Relaxed structures: Sr2HfO4

In Sr2HfO4, every Hf atom was replaced by Ti, Zr or Pb. Each began in the structure of Sr2HfO4, and the atoms and the lattice relaxed within its symmetry.

Sr2HfO4 (Pbam), relaxed in r2SCAN:
{"group": "Pbam", "cell": {"a": 6.047, "b": 10.249, "c": 3.352}, "sites": [["Hf", "2b", 0, 0, 0.5], ["O", "4g", 0.2129, 0.0461, 0], ["O", "4h", 0.1314, 0.8149, 0.5], ["Sr", "4g", 0.0665, 0.3204, 0]]}

Sr2HfO4 (Pbam), relaxed in PBEsol:
{"group": "Pbam", "cell": {"a": 6.008, "b": 10.171, "c": 3.337}, "sites": [["Hf", "2b", 0, 0, 0.5], ["O", "4g", 0.214, 0.0459, 0], ["O", "4h", 0.1319, 0.8137, 0.5], ["Sr", "4g", 0.0671, 0.3205, 0]]}

Sr2HfO4 (Pbam), relaxed in r2SCAN+rVV10:
{"group": "Pbam", "cell": {"a": 6.031, "b": 10.196, "c": 3.343}, "sites": [["Hf", "2b", 0, 0, 0.5], ["O", "4g", 0.2132, 0.0464, 0], ["O", "4h", 0.1319, 0.8144, 0.5], ["Sr", "4g", 0.0663, 0.3207, 0]]}

Sr2TiO4 (Pbam), unstable to distortion according to a learned potential, relaxed in PBEsol:
{"group": "Pbam", "cell": {"a": 5.98, "b": 9.778, "c": 3.237}, "sites": [["O", "4g", 0.2051, 0.049, 0], ["O", "4h", 0.1225, 0.8202, 0.5], ["Sr", "4g", 0.0754, 0.3209, 0], ["Ti", "2b", 0, 0, 0.5]]}

Sr2TiO4 (Pbam), unstable to distortion according to a learned potential, relaxed in r2SCAN+rVV10:
{"group": "Pbam", "cell": {"a": 6.001, "b": 9.82, "c": 3.241}, "sites": [["O", "4g", 0.2048, 0.0493, 0], ["O", "4h", 0.1227, 0.8212, 0.5], ["Sr", "4g", 0.0738, 0.3212, 0], ["Ti", "2b", 0, 0, 0.5]]}

Sr2ZrO4 (Pbam), relaxed in r2SCAN:
{"group": "Pbam", "cell": {"a": 6.052, "b": 10.251, "c": 3.381}, "sites": [["O", "4g", 0.2145, 0.0458, 0], ["O", "4h", 0.1322, 0.8139, 0.5], ["Sr", "4g", 0.0668, 0.3204, 0], ["Zr", "2b", 0, 0, 0.5]]}

Sr2ZrO4 (Pbam), relaxed in PBEsol:
{"group": "Pbam", "cell": {"a": 6.01, "b": 10.17, "c": 3.361}, "sites": [["O", "4g", 0.2153, 0.0455, 0], ["O", "4h", 0.1326, 0.8129, 0.5], ["Sr", "4g", 0.0673, 0.3206, 0], ["Zr", "2b", 0, 0, 0.5]]}

Sr2ZrO4 (Pbam), relaxed in r2SCAN+rVV10:
{"group": "Pbam", "cell": {"a": 6.036, "b": 10.199, "c": 3.372}, "sites": [["O", "4g", 0.2148, 0.0461, 0], ["O", "4h", 0.1327, 0.8134, 0.5], ["Sr", "4g", 0.0667, 0.3206, 0], ["Zr", "2b", 0, 0, 0.5]]}

Sr2PbO4 (Pbam), relaxed in r2SCAN:
{"group": "Pbam", "cell": {"a": 6.169, "b": 10.128, "c": 3.513}, "sites": [["O", "4g", 0.2246, 0.051, 0], ["O", "4h", 0.1329, 0.8072, 0.5], ["Pb", "2b", 0, 0, 0.5], ["Sr", "4g", 0.0743, 0.319, 0]]}

Sr2PbO4 (Pbam), relaxed in r2SCAN+rVV10:
{"group": "Pbam", "cell": {"a": 6.151, "b": 10.073, "c": 3.501}, "sites": [["O", "4g", 0.2248, 0.0514, 0], ["O", "4h", 0.1332, 0.8066, 0.5], ["Pb", "2b", 0, 0, 0.5], ["Sr", "4g", 0.0744, 0.3192, 0]]}

Sr2TiO4 (Pbam), held on the lattice of Sr2HfO4, relaxed in r2SCAN:
{"group": "Pbam", "cell": {"a": 6.047, "b": 10.249, "c": 3.353}, "sites": [["O", "4g", 0.2057, 0.0454, 0], ["O", "4h", 0.1176, 0.825, 0.5], ["Sr", "4g", 0.0778, 0.3201, 0], ["Ti", "2b", 0, 0, 0.5]]}

Sr2TiO4 (Pbam), held on the lattice of Sr2HfO4, relaxed in PBEsol:
{"group": "Pbam", "cell": {"a": 6.008, "b": 10.171, "c": 3.337}, "sites": [["O", "4g", 0.2062, 0.0452, 0], ["O", "4h", 0.1179, 0.8238, 0.5], ["Sr", "4g", 0.0786, 0.3202, 0], ["Ti", "2b", 0, 0, 0.5]]}

Sr2TiO4 (Pbam), held on the lattice of Sr2HfO4, relaxed in r2SCAN+rVV10:
{"group": "Pbam", "cell": {"a": 6.031, "b": 10.196, "c": 3.343}, "sites": [["O", "4g", 0.2058, 0.046, 0], ["O", "4h", 0.1185, 0.8246, 0.5], ["Sr", "4g", 0.0766, 0.3202, 0], ["Ti", "2b", 0, 0, 0.5]]}
